Relaxed structures: ZrWO5

In ZrWO5, every Zr atom was replaced by Ti, Mo or Sn. Each began in the structure of ZrWO5, and the atoms and the lattice relaxed within its symmetry.

TiWO5 (I4mm), held on the lattice of ZrWO5, relaxed in PBEsol (VASP):
{"group": "I4mm", "cell": {"a": 5.303, "c": 9.725}, "sites": [["O", "2a", 0, 0, 0.9924], ["O", "8c", 0.2464, 0.2464, 0.7513], ["Ti", "2a", 0, 0, 0.1997], ["W", "2a", 0, 0, 0.8028]]}
